Relaxed structures: WMoS4

One point defect at a time was put into a sheet of WMoS4: S vacancy (next to 2 Mo and 1 W); Mo-on-W antisite; W-on-Mo antisite. The perfect cell has 36 atoms. Its lattice was held, and the atoms relaxed.

A neutral S vacancy (next to 2 Mo and 1 W) in a sheet of WMoS4, 36-atom cell, relaxed in PBE:
35
Lattice="-5.5206 9.5608 0 -5.5206 -9.5608 0 0 0 16.1738" pbc="T T F"
S -6.047 -6.409 6.53
S -3.224 -4.781 6.496
S -5.967 -3.166 6.511
S -8.744 -1.593 6.496
S -3.222 -1.516 6.528
S -5.907 0.046 6.535
S -0.527 0.035 6.53
S -8.764 1.593 6.511
S -5.907 3.14 6.535
S -3.222 4.703 6.528
S -5.967 6.353 6.511
W -5.086 -7.967 8.088
W -5.063 -4.783 8.064
Mo -7.825 -3.194 8.064
Mo -2.305 -3.18 8.064
W -5.037 -1.567 8.093
Mo -7.82 0.003 8.066
Mo -2.338 0.047 8.132
W -5.001 1.593 8.145
Mo -2.338 3.14 8.132
Mo -7.82 3.184 8.066
W -5.037 4.754 8.093
W -5.063 7.97 8.064
S -3.223 -4.78 9.625
S -5.978 -3.186 9.628
S -8.744 -1.594 9.625
S -8.745 1.593 9.628
S -5.978 6.373 9.628
S -5.997 -6.362 9.658
S -3.201 -1.587 9.661
S -5.986 0.019 9.666
S -0.476 -0.012 9.658
S -3.219 1.593 9.72
S -5.986 3.168 9.666
S -3.201 4.774 9.661

A neutral Mo-on-W antisite in a sheet of WMoS4, 36-atom cell, relaxed in PBE:
36
Lattice="-5.5206 9.5608 0 -5.5206 -9.5608 0 0 0 16.1738" pbc="T T F"
S -5.977 -6.375 6.521
S -3.222 -4.778 6.521
S -5.982 -3.189 6.521
S -8.743 -1.596 6.521
S -3.225 -1.589 6.521
S -5.98 -0.002 6.522
S -0.457 0.001 6.521
S -8.737 1.593 6.521
S -3.221 1.593 6.522
S -5.98 3.189 6.522
S -3.225 4.776 6.521
S -5.982 6.375 6.521
W -5.051 -7.967 8.087
W -5.055 -4.781 8.087
Mo -7.828 -3.19 8.087
Mo -2.308 -3.183 8.087
W -5.06 -1.592 8.087
Mo -7.822 -0.003 8.087
Mo -2.305 0.005 8.087
Mo -5.056 1.593 8.087
Mo -7.822 3.19 8.087
Mo -2.305 3.182 8.087
W -5.06 4.779 8.087
W -5.055 7.967 8.087
S -5.977 -6.375 9.653
S -3.222 -4.778 9.653
S -5.982 -3.189 9.653
S -8.743 -1.596 9.653
S -3.225 -1.589 9.653
S -5.98 -0.002 9.652
S -0.457 0.001 9.653
S -8.737 1.593 9.653
S -3.221 1.593 9.652
S -5.98 3.189 9.652
S -3.225 4.776 9.653
S -5.982 6.375 9.653

A neutral W-on-Mo antisite in a sheet of WMoS4, 36-atom cell, relaxed in PBE:
36
Lattice="-5.5206 9.5608 0 -5.5206 -9.5608 0 0 0 16.1738" pbc="T T F"
S -5.977 -6.369 6.52
S -3.22 -4.779 6.52
S -5.979 -3.184 6.52
S -8.745 -1.595 6.52
S -3.221 -1.592 6.518
S -5.985 0 6.519
S -0.461 0 6.519
S -8.745 1.595 6.52
S -3.221 1.592 6.518
S -5.979 3.184 6.52
S -3.22 4.779 6.52
S -5.977 6.369 6.52
W -5.056 -7.962 8.087
W -5.053 -4.777 8.087
Mo -7.826 -3.187 8.087
Mo -2.301 -3.189 8.087
W -5.059 -1.59 8.087
Mo -7.83 0 8.087
W -2.306 0 8.087
W -5.059 1.59 8.087
Mo -7.826 3.187 8.087
Mo -2.301 3.189 8.087
W -5.053 4.777 8.087
W -5.056 7.962 8.087
S -5.977 -6.369 9.654
S -3.22 -4.779 9.654
S -5.979 -3.184 9.653
S -8.745 -1.595 9.654
S -3.221 -1.592 9.656
S -5.985 0 9.654
S -0.461 0 9.654
S -8.745 1.595 9.654
S -3.221 1.592 9.656
S -5.979 3.184 9.653
S -3.22 4.779 9.654
S -5.977 6.369 9.654
